Crystal record: Zr2Ru2AsP (P-6)

This crystal was built from Hf2Ru2AsP (P-6; itself made from HfRuAs by substitution) by replacing Hf by Zr.

Structure relaxed by LDA in the program Quantum ESPRESSO. Also run on that structure: r2SCAN+rVV10 (VASP). Relaxed separately: the machine-learned potential MACE-MPA-0.

Computing times, on virtual CPUs of a shared server
Method | k-points | One run
LDA (Quantum ESPRESSO) | 5×5×4 | 2.7 min on 8 CPUs
r2SCAN+rVV10 (VASP) | 5×5×4 | not given
MACE-MPA-0 | n/a | under 1 s on 1 CPU
One run is the wall time to compute the 18-atom cell from scratch, at fixed geometry with those k-points, plus any analysis of its bands, orbitals and charges, which differs between methods.

The density of states is a broadened average over interpolated bands, and can be 20% or more from the value at the Fermi level itself. The formation energy's elemental references include orthorhombic P.

Property | LDA | MACE-MPA-0 | r2SCAN+rVV10
Formation energy (eV/atom) | −1.050 | −0.976 | n/a
Volume per atom (Å³) | 15.26 | 16.02 | n/a
Bulk modulus (GPa) | n/a | 220 | n/a
Density of states within 0.4 eV of E_F (states/eV per atom) | 0.50 | n/a | 0.45

It has no band gap in LDA, and the states at the Fermi level are mainly Ru d and Zr d.

At 0 K, MACE-MPA-0 finds no imaginary vibration in a supercell of 72 atoms.

The crystal is hexagonal (P-6). Its primitive cell in extended XYZ format, in Å:
18
Lattice="-3.2047 -5.5507 0 6.4094 0 0 0 0 7.7211" pbc="T T T"
P 0 -3.7 0
P 3.205 -1.85 0
P 3.205 -1.85 3.861
As 0 0 1.933
As 0 -3.7 3.861
As 0 0 5.788
Ru 2.405 -4.159 0
Ru 5.604 -1.389 0
Ru 1.605 -0.003 0
Ru 2.459 -4.144 3.861
Ru 5.564 -1.349 3.861
Ru 1.591 -0.058 3.861
Zr 1.378 -2.333 1.905
Zr 4.536 -3.191 1.905
Zr 3.7 -0.027 1.905
Zr 1.378 -2.333 5.817
Zr 4.536 -3.191 5.817
Zr 3.7 -0.027 5.817